Relaxed structures: AlSc2N3

The Sc and Al atoms of AlSc2N3 were arranged in different patterns on the sites that they share. All patterns used one cell of 12 atoms with 6 of these sites, and the atoms and the lattice relaxed.

AlSc2N3 (C2/m), C2/m order with 50% unlike pairs, relaxed in r2SCAN (VASP):
{"group": "C2/m", "cell": {"a": 16.04, "b": 3.089, "c": 5.384, "beta": 109.23}, "sites": [["Al", "4i", 0.0849, 0, 0.4215], ["N", "2a", 0, 0, 0], ["N", "2d", 0, 0.5, 0.5], ["N", "4i", 0.1599, 0.5, 0.3413], ["N", "4i", 0.1654, 0, 0.8208], ["Sc", "4i", 0.08, 0.5, 0.9086], ["Sc", "4i", 0.2483, 0, 0.2507]]}

AlSc2N3 (C2/m), C2/m order with 50% unlike pairs, relaxed in PBE (Quantum ESPRESSO):
{"group": "C2/m", "cell": {"a": 16.081, "b": 3.099, "c": 5.401, "beta": 109.16}, "sites": [["Al", "4i", 0.085, 0, 0.4209], ["N", "2a", 0, 0, 0], ["N", "2d", 0, 0.5, 0.5], ["N", "4i", 0.1606, 0.5, 0.3407], ["N", "4i", 0.1656, 0, 0.8227], ["Sc", "4i", 0.0801, 0.5, 0.9083], ["Sc", "4i", 0.2483, 0, 0.2504]]}

AlSc2N3 (C2/m), C2/m order with 50% unlike pairs, relaxed in LDA (SIESTA):
{"group": "C2/m", "cell": {"a": 15.828, "b": 3.051, "c": 5.307, "beta": 109.17}, "sites": [["Al", "4i", 0.0842, 0, 0.4195], ["N", "2a", 0, 0, 0], ["N", "2d", 0, 0.5, 0.5], ["N", "4i", 0.1607, 0.5, 0.3399], ["N", "4i", 0.1656, 0, 0.8232], ["Sc", "4i", 0.0807, 0.5, 0.9094], ["Sc", "4i", 0.2481, 0, 0.2503]]}

AlSc2N3 (C2/m), C2/m order with 44% unlike pairs, relaxed in r2SCAN (VASP):
{"group": "C2/m", "cell": {"a": 16.007, "b": 3.088, "c": 5.357, "beta": 109.08}, "sites": [["Al", "4i", 0.169, 0.5, 0.3375], ["N", "4i", 0.0865, 0.5, 0.9232], ["N", "4i", 0.0884, 0, 0.414], ["N", "4i", 0.2463, 0, 0.2685], ["Sc", "2a", 0, 0, 0], ["Sc", "2d", 0, 0.5, 0.5], ["Sc", "4i", 0.1691, 0, 0.8302]]}

AlSc2N3 (C2/m), C2/m order with 44% unlike pairs, relaxed in PBE (Quantum ESPRESSO):
{"group": "C2/m", "cell": {"a": 16.045, "b": 3.098, "c": 5.372, "beta": 108.96}, "sites": [["Al", "4i", 0.1687, 0.5, 0.3366], ["N", "4i", 0.086, 0.5, 0.9212], ["N", "4i", 0.088, 0, 0.4139], ["N", "4i", 0.2464, 0, 0.2666], ["Sc", "2a", 0, 0, 0], ["Sc", "2d", 0, 0.5, 0.5], ["Sc", "4i", 0.1689, 0, 0.8295]]}

AlSc2N3 (C2/m), C2/m order with 44% unlike pairs, relaxed in LDA (SIESTA):
{"group": "C2/m", "cell": {"a": 15.794, "b": 3.052, "c": 5.282, "beta": 108.98}, "sites": [["Al", "4i", 0.1681, 0.5, 0.3353], ["N", "4i", 0.086, 0.5, 0.9219], ["N", "4i", 0.0877, 0, 0.4139], ["N", "4i", 0.2466, 0, 0.266], ["Sc", "2a", 0, 0, 0], ["Sc", "2d", 0, 0.5, 0.5], ["Sc", "4i", 0.1693, 0, 0.8298]]}

AlSc2N3 (C2/m), relaxed in r2SCAN (VASP):
{"group": "C2/m", "cell": {"a": 5.355, "b": 3.091, "c": 7.532, "beta": 90.0}, "sites": [["Al", "2c", 0, 0, 0.5], ["N", "2a", 0, 0, 0], ["N", "4i", 0.1666, 0.5, 0.6492], ["Sc", "4i", 0.1668, 0.5, 0.1755]]}

AlSc2N3 (started in C2/m), relaxed in PBE (Quantum ESPRESSO):
{"group": "P-3m1", "cell": {"a": 3.103, "c": 7.544}, "sites": [["Al", "1a", 0, 0, 0], ["N", "1b", 0, 0, 0.5], ["N", "2d", "1/3", "2/3", 0.8494], ["Sc", "2d", "1/3", "2/3", 0.325]]}

AlSc2N3 (started in C2/m), relaxed in LDA (SIESTA):
{"group": "P-3m1", "cell": {"a": 3.055, "c": 7.422}, "sites": [["Al", "1a", 0, 0, 0], ["N", "1b", 0, 0, 0.5], ["N", "2d", "1/3", "2/3", 0.8491], ["Sc", "2d", "1/3", "2/3", 0.325]]}
